Relaxed structures: Ag3Cu2

In Ag3Cu2, one Cu atom in 10 was replaced by Li, Ni or Au. All runs used one cell of 25 atoms, in which the atoms and the lattice relaxed.

Ag3Cu2 (I4/mmm), relaxed in r2SCAN:
{"group": "I4/mmm", "cell": {"a": 2.823, "c": 18.77}, "sites": [["Ag", "2a", 0, 0, 0], ["Ag", "4e", 0, 0, 0.3856], ["Cu", "4e", 0, 0, 0.2114]]}

Ag3Cu2 (I4/mmm), relaxed in PBEsol:
{"group": "I4/mmm", "cell": {"a": 2.799, "c": 18.579}, "sites": [["Ag", "2a", 0, 0, 0], ["Ag", "4e", 0, 0, 0.3865], ["Cu", "4e", 0, 0, 0.2107]]}

Li substituting for Cu in Ag3Cu2 (I4/mmm), 1 in 10, relaxed in r2SCAN:
{"group": "I4", "cell": {"a": 6.332, "c": 18.714}, "sites": [["Ag", "2a", 0, 0, 0.1843], ["Ag", "2a", 0, 0, 0.414], ["Ag", "2a", 0, 0, 0.8012], ["Ag", "8c", 0.1003, 0.2997, 0.2997], ["Ag", "8c", 0.1007, 0.2998, 0.686], ["Ag", "8c", 0.1009, 0.3007, 0.9144], ["Cu", "2a", 0, 0, 0.5894], ["Cu", "8c", 0.0957, 0.2998, 0.5117], ["Cu", "8c", 0.1012, 0.3006, 0.0889], ["Li", "2a", 0, 0, 0.0084]]}

Li substituting for Cu in Ag3Cu2 (I4/mmm), 1 in 10, relaxed in PBEsol:
{"group": "I4", "cell": {"a": 6.276, "c": 18.521}, "sites": [["Ag", "2a", 0, 0, 0.1854], ["Ag", "2a", 0, 0, 0.413], ["Ag", "2a", 0, 0, 0.801], ["Ag", "8c", 0.1004, 0.2998, 0.2998], ["Ag", "8c", 0.1006, 0.2999, 0.6868], ["Ag", "8c", 0.1007, 0.3006, 0.9136], ["Cu", "2a", 0, 0, 0.5902], ["Cu", "8c", 0.0955, 0.2994, 0.511], ["Cu", "8c", 0.1008, 0.3003, 0.0895], ["Li", "2a", 0, 0, 0.0078]]}

Ni substituting for Cu in Ag3Cu2 (I4/mmm), 1 in 10, relaxed in r2SCAN:
{"group": "I4", "cell": {"a": 6.39, "c": 18.255}, "sites": [["Ag", "2a", 0, 0, 0.1859], ["Ag", "2a", 0, 0, 0.4156], ["Ag", "2a", 0, 0, 0.7996], ["Ag", "8c", 0.0991, 0.3003, 0.6846], ["Ag", "8c", 0.1, 0.3003, 0.3002], ["Ag", "8c", 0.1002, 0.299, 0.9152], ["Cu", "2a", 0, 0, 0.5874], ["Cu", "8c", 0.0999, 0.2963, 0.0878], ["Cu", "8c", 0.1009, 0.3022, 0.512], ["Ni", "2a", 0, 0, 0.0121]]}

Ni substituting for Cu in Ag3Cu2 (I4/mmm), 1 in 10, relaxed in PBEsol:
{"group": "I4", "cell": {"a": 6.315, "c": 18.182}, "sites": [["Ag", "2a", 0, 0, 0.1867], ["Ag", "2a", 0, 0, 0.4145], ["Ag", "2a", 0, 0, 0.7997], ["Ag", "8c", 0.0994, 0.3002, 0.6857], ["Ag", "8c", 0.1, 0.3003, 0.3002], ["Ag", "8c", 0.1001, 0.2991, 0.9142], ["Cu", "2a", 0, 0, 0.5883], ["Cu", "8c", 0.0999, 0.2971, 0.0887], ["Cu", "8c", 0.1014, 0.302, 0.5111], ["Ni", "2a", 0, 0, 0.0114]]}

Au substituting for Cu in Ag3Cu2 (I4/mmm), 1 in 10, relaxed in r2SCAN:
{"group": "I4", "cell": {"a": 6.335, "c": 18.985}, "sites": [["Ag", "2a", 0, 0, 0.2], ["Ag", "2a", 0, 0, 0.5833], ["Ag", "2a", 0, 0, 0.8137], ["Ag", "8c", 0.0994, 0.2991, 0.6991], ["Ag", "8c", 0.1014, 0.3044, 0.3112], ["Ag", "8c", 0.1038, 0.2986, 0.0876], ["Au", "2a", 0, 0, 0.4149], ["Cu", "2a", 0, 0, 0.9893], ["Cu", "8c", 0.1038, 0.2964, 0.9104], ["Cu", "8c", 0.1045, 0.3193, 0.4914]]}

Au substituting for Cu in Ag3Cu2 (I4/mmm), 1 in 10, relaxed in PBEsol:
{"group": "I4", "cell": {"a": 6.274, "c": 18.798}, "sites": [["Ag", "2a", 0, 0, 0.184], ["Ag", "2a", 0, 0, 0.4128], ["Ag", "2a", 0, 0, 0.8001], ["Ag", "8c", 0.0993, 0.299, 0.2991], ["Ag", "8c", 0.1014, 0.3041, 0.9105], ["Ag", "8c", 0.1034, 0.2986, 0.6884], ["Au", "2a", 0, 0, 0.014], ["Cu", "2a", 0, 0, 0.59], ["Cu", "8c", 0.1032, 0.297, 0.5097], ["Cu", "8c", 0.1045, 0.3179, 0.0921]]}
